Relaxed structures: ScAlN2

Biaxial strain was applied to ScAlN2 in the (001) plane. Positive strain is tensile. The atoms and the rest of the lattice relaxed, so that the only stress is the imposed one.

ScAlN2 (I41/amd), -0.8% biaxial strain in the (001) plane, relaxed in PBEsol (GPAW):
{"group": "I4_1/amd", "origin": 2, "cell": {"a": 4.315, "c": 8.401}, "sites": [["Al", "4a", 0, 0.25, 0.875], ["N", "8e", 0, 0.25, 0.1141], ["Sc", "4b", 0, 0.25, 0.375]]}

ScAlN2 (I41/amd), +0.8% biaxial strain in the (001) plane, relaxed in PBEsol (GPAW):
{"group": "I4_1/amd", "origin": 2, "cell": {"a": 4.384, "c": 8.321}, "sites": [["Al", "4a", 0, 0.25, 0.875], ["N", "8e", 0, 0.25, 0.1137], ["Sc", "4b", 0, 0.25, 0.375]]}

ScAlN2 (I41/amd), +1.6% biaxial strain in the (001) plane, relaxed in PBEsol (GPAW):
{"group": "I4_1/amd", "origin": 2, "cell": {"a": 4.419, "c": 8.284}, "sites": [["Al", "4a", 0, 0.25, 0.875], ["N", "8e", 0, 0.25, 0.1135], ["Sc", "4b", 0, 0.25, 0.375]]}

ScAlN2 (I41/amd), +1.6% biaxial strain in the (001) plane, other dimensions held, relaxed in PBEsol (GPAW):
{"group": "I4_1/amd", "origin": 2, "cell": {"a": 4.419, "c": 8.36}, "sites": [["Al", "4a", 0, 0.25, 0.875], ["N", "8e", 0, 0.25, 0.1136], ["Sc", "4b", 0, 0.25, 0.375]]}
